Crystal record: Cu5Zn4Ga (P4/mmm)

Cu5Zn4Ga was modelled from Cu5Zn4In (P4/mmm) by replacing In by Sn, then replacing Sn by Ga.

Method
r2SCAN: meta-GGA DFT (our DFT code), gave the structure
PBEsol: plane-wave DFT (our DFT code), relaxed for itself
PET-OMAD-S: machine-learned potential, relaxed for itself

Computing times, on virtual CPUs of a shared AMD EPYC server
Method | k-points | One run
r2SCAN (our DFT code) | 10×10×2 | 60 s on 1 CPU
r2SCAN (VASP) | 10×10×2 | not given
PBEsol (our DFT code) | 10×10×2 | 46 s on 1 CPU
r2SCAN+SOC (our DFT code) | 10×10×2 | 76 s on 2 CPUs
HSE06 (our DFT code) | 10×10×2 | 2 min on 6 CPUs
HISS (our DFT code) | 10×10×2 | 70 s on 6 CPUs
PET-OMAD-S | n/a | under 1 s on 1 CPU
One run is the wall time to compute the 10-atom cell from scratch, at fixed geometry with those k-points, plus any analysis of its bands, orbitals and charges, which differs between methods.

A machine-learned potential finds that this structure, once disturbed, distorts and gains at least 10 meV per atom. The density of states is a broadened average over interpolated bands, and can be 20% or more from the value at the Fermi level itself.

Structure
data_Cu5Zn4Ga
_symmetry_space_group_name_H-M 'P4/mmm'
_symmetry_Int_Tables_number 123
_cell_length_a 2.985
_cell_length_b 2.985
_cell_length_c 14.112
_cell_angle_alpha 90
_cell_angle_beta 90
_cell_angle_gamma 90
loop_
_atom_site_label
_atom_site_fract_x
_atom_site_fract_y
_atom_site_fract_z
Cu1 0 0 0
Cu2 0 0 0.199
Cu3 0 0 0.3979
Zn1 0.5 0.5 0.0991
Zn2 0.5 0.5 0.297
Ga1 0.5 0.5 0.5

Stability
At 0 K, PET-OMAD-S finds almost no stiffness against one strain.

Properties
Property | r2SCAN | PBEsol | PET-OMAD-S
Formation energy (eV/atom) | −0.091 | −0.094 | −0.099
Volume per atom (Å³) | 12.58 | 12.45 | 12.45
Bulk modulus (GPa) | n/a | 133 | n/a
Density of states at E_F (states/eV per atom) | 0.22 | 0.23 | n/a
Highest phonon at Γ (cm⁻¹) | n/a | 209 | 204

It has no band gap in r2SCAN. It has none in HSE06 or HISS either.